Relaxed structures: Ni2Cu

Films of Ni2Cu with (001) faces were cut to different thicknesses. Each has the bulk's composition, and bare surfaces. Indices refer to the conventional cell of the ordered crystal (C2/c). On the hexagonal axes of the simpler crystal in which Ni and Cu aren't told apart, (001) is of the type {0001}. The in-plane lattice was held at the bulk's, and all atoms relaxed.

Ni2Cu (C2/c), spin-polarized, relaxed in r2SCAN:
{"group": "C2/c", "cell": {"a": 7.428, "b": 4.301, "c": 4.709, "beta": 120.48}, "sites": [["Cu", "4e", 0, 0.4134, 0.25], ["Ni", "8f", 0.1668, 0.0845, 0.7546]]}

The (001) surface of Ni2Cu (C2/c), 4.0 Å film, spin-polarized, relaxed in r2SCAN:
6
Lattice="4.2919 0.003 0 -2.1399 3.7204 0 0 0 15.0431" pbc="T T F"
Cu -0.665 2.461 6.449
Ni 1.481 1.204 6.56
Ni 1.498 3.693 6.56
Ni 2.923 1.218 8.483
Ni 0.766 2.448 8.483
Cu -1.363 3.678 8.594

The (001) surface of Ni2Cu (C2/c), 4.0 Å film, spin-polarized, relaxed in PBEsol:
6
Lattice="4.2752 0.0001 0 -2.134 3.7045 0 0 0 15.0431" pbc="T T F"
Cu -0.666 2.454 6.446
Ni 1.472 1.205 6.574
Ni 1.484 3.681 6.574
Ni 2.913 1.202 8.469
Ni 0.768 2.431 8.469
Cu -1.358 3.657 8.598

The (001) surface of Ni2Cu (C2/c), 6.1 Å film, spin-polarized, relaxed in r2SCAN:
9
Lattice="4.2919 0.003 0 -2.1399 3.7204 0 0 0 17.0664" pbc="T T F"
Ni 1.493 1.224 6.539
Cu -0.658 2.457 6.458
Ni 1.481 3.699 6.548
Ni 2.928 1.194 8.537
Ni 0.781 2.435 8.53
Cu -1.369 3.661 8.533
Ni 1.523 1.206 10.527
Ni -0.618 2.429 10.519
Cu 1.525 3.679 10.608

The (001) surface of Ni2Cu (C2/c), 6.1 Å film, spin-polarized, relaxed in PBEsol:
9
Lattice="4.2752 0.0001 0 -2.134 3.7045 0 0 0 17.0664" pbc="T T F"
Cu -0.663 2.446 6.461
Ni 1.481 1.221 6.564
Ni 1.465 3.684 6.564
Ni 2.916 1.187 8.538
Ni 0.776 2.424 8.528
Cu -1.363 3.65 8.533
Ni 1.522 1.197 10.502
Ni -0.611 2.413 10.502
Cu 1.519 3.655 10.606

The (001) surface of Ni2Cu (C2/c), 8.1 Å film, spin-polarized, relaxed in r2SCAN:
12
Lattice="4.2919 0.003 0 -2.1399 3.7204 0 0 0 19.0896" pbc="T T F"
Cu -0.679 2.465 6.448
Ni 1.473 1.228 6.528
Ni 1.456 3.711 6.559
Ni 2.938 1.206 8.516
Ni 0.785 2.41 8.518
Cu -1.342 3.661 8.538
Ni 1.53 1.22 10.571
Ni -0.623 2.423 10.573
Cu 1.517 3.689 10.552
Ni -1.281 3.638 12.53
Cu 2.994 1.165 12.641
Ni 0.842 2.401 12.561

The (001) surface of Ni2Cu (C2/c), 8.1 Å film, spin-polarized, relaxed in PBEsol:
12
Lattice="4.2752 0.0001 0 -2.134 3.7045 0 0 0 19.0896" pbc="T T F"
Cu -0.659 2.448 6.462
Ni 1.482 1.222 6.561
Ni 1.471 3.685 6.573
Ni 2.918 1.201 8.535
Ni 0.781 2.418 8.526
Cu -1.342 3.658 8.541
Cu 1.512 3.657 10.549
Ni 1.522 1.193 10.563
Ni -0.615 2.41 10.555
Ni 0.821 2.389 12.528
Ni -1.302 3.63 12.516
Cu 2.962 1.163 12.628

The (001) surface of Ni2Cu (C2/c), 10.1 Å film, spin-polarized, relaxed in r2SCAN:
15
Lattice="4.2919 0.003 0 -2.1399 3.7204 0 0 0 21.1129" pbc="T T F"
Cu -0.675 2.459 6.445
Ni 1.484 1.224 6.528
Ni 1.46 3.706 6.555
Ni 2.926 1.213 8.527
Ni 0.776 2.427 8.506
Cu -1.353 3.667 8.529
Ni 1.532 1.203 10.546
Ni -0.605 2.438 10.567
Cu 1.534 3.672 10.556
Cu 2.971 1.168 12.584
Ni 0.834 2.394 12.607
Ni -1.292 3.651 12.586
Ni -0.562 2.406 14.585
Ni 1.6 3.625 14.558
Cu 1.586 1.152 14.668
